Computed properties of MgCdHgTe3 (C2221)

MgCdHgTe3 was derived from MgCdHgS3 (Imm2; itself made from CdS by substitution) by rearranging the Mg and Cd atoms into a pattern of space group C2221, then replacing S by Te.

How was it computed?
We optimised the atoms and lattice with plane-wave r2SCAN in VASP, keeping the symmetry. We then ran the hybrid HSE06 (VASP) on the result. For comparison we relaxed it with PBEsol (VASP).

Computing times, on virtual CPUs of a shared Intel Xeon server
Method | k-points | One run
r2SCAN (VASP) | 4×4×4 | 4.2 min on 2 CPUs
PBEsol (VASP) | 4×4×4 | 5 min on 1 CPU
r2SCAN+D4 (VASP) | 4×4×4 | 13 min on 1 CPU
HSE06 (VASP) | 2×2×2 | 2.2 min on 6 CPUs
MN12-SX (VASP) | 2×2×2 | 3.4 min on 6 CPUs
One run is the wall time to compute the 12-atom cell from scratch, at fixed geometry with those k-points, plus any analysis of its bands, orbitals and charges, which differs between methods.

Spin-orbit coupling is left out of the properties listed below, though the crystal holds Hg and Te.

Where are the atoms?
The crystal is orthorhombic (C2221). Its primitive cell in POSCAR format:
MgCdHgTe3
1.0
-4.6271 4.6271 0
-4.6198 -4.6198 0
2.3099 2.3099 9.773
Mg Cd Te Hg
2 2 6 2
Direct
0.5 0.1634 0.3268
0 0.9979 0.9958
0 0.6636 0.3271
0.5 0.4977 0.9955
0.7462 0.4936 0.4915
0.2538 0.9978 0.4915
0.75 0.837 0.1613
0.25 0.3243 0.1613
0.7538 0.1635 0.8312
0.2462 0.6677 0.8312
0 0.3299 0.6598
0.5 0.8314 0.6628

What is known of its stability?
At 0 K, PBEsol finds no imaginary vibration at the zone centre.

What does the calculation predict?
Property | r2SCAN | HSE06 | PBEsol
Band gap (eV) | 1.07 | 1.43 | 0.63
Formation energy (eV/atom) | −0.598 | n/a | −0.441
Volume per atom (Å³) | 34.82 | n/a | 34.06
Bulk modulus (GPa) | 39 | n/a | 40
Harmonic-mean electron mass (m_e) | 0.101 | n/a | 0.063

In r2SCAN the gap is direct; the valence edge is mainly Te p.